Computed properties of Y6Sb3AsSe2 (C2)

This crystal was derived from Y3Sb2Se (Immm) by replacing 25% of the Sb by As in an ordered pattern.

Method
We optimised the atoms and lattice with plane-wave r2SCAN in our DFT code, keeping the symmetry. For comparison we relaxed it with PBEsol (our DFT code) and the machine-learned potential PET-OMat-S.

Computing times, on virtual CPUs of a shared AMD EPYC server
Method | k-points | One run
r2SCAN (our DFT code) | 5×5×4 | 2.3 min on 1 CPU
PBEsol (our DFT code) | 5×5×4 | 82 s on 1 CPU
revTPSS (VASP) | 5×5×4 | not given
HSE12s (our DFT code) | 5×5×4 | 84 s on 8 CPUs
PET-OMat-S | n/a | under 1 s on 1 CPU
One run is the wall time to compute the 12-atom cell from scratch, at fixed geometry with those k-points, plus any analysis of its bands, orbitals and charges, which differs between methods.

The density of states is a broadened average over interpolated bands, and can be 20% or more from the value at the Fermi level itself.

Properties
Formation energy (eV/atom): r2SCAN gives −1.714, PBEsol gives −1.507, PET-OMat-S gives −1.454
Volume per atom (Å³): r2SCAN gives 27.06, PBEsol gives 25.98, PET-OMat-S gives 27.11
Bulk modulus (GPa): PBEsol gives 73, PET-OMat-S gives 65
Density of states within 0.4 eV of E_F (states/eV per atom): r2SCAN gives 0.31, PBEsol gives 0.31
Shear modulus (GPa): PBEsol gives 45, PET-OMat-S gives 39
Debye temperature from elasticity (K): PBEsol gives 305, PET-OMat-S gives 285

It has no band gap in r2SCAN, and the states at the Fermi level are mainly Y d. It has none in HSE12s either.

Stability
At 0 K, r2SCAN finds no imaginary vibration at the zone centre. Its r2SCAN energy of mixing from Y3Sb2Se and Y3As2Se in the Immm structure is +10 meV/atom.

Structure
data_Y6Sb3AsSe2
_symmetry_space_group_name_H-M 'C2'
_symmetry_Int_Tables_number 5
_cell_length_a 7.36
_cell_length_b 12.729
_cell_length_c 7.352
_cell_angle_alpha 90
_cell_angle_beta 109.43
_cell_angle_gamma 90
loop_
_atom_site_label
_atom_site_fract_x
_atom_site_fract_y
_atom_site_fract_z
Se1 0 0.7506 0
Se2 0 0.2477 0.5
Y1 0.2414 0.2555 0.2437
Y2 0.2399 0.5815 0.2407
Y3 0.2399 0.4123 0.7544
As1 0 0.4171 0
Sb1 0 0.9185 0.5
Sb2 0 0.0815 0
Sb3 0 0.586 0.5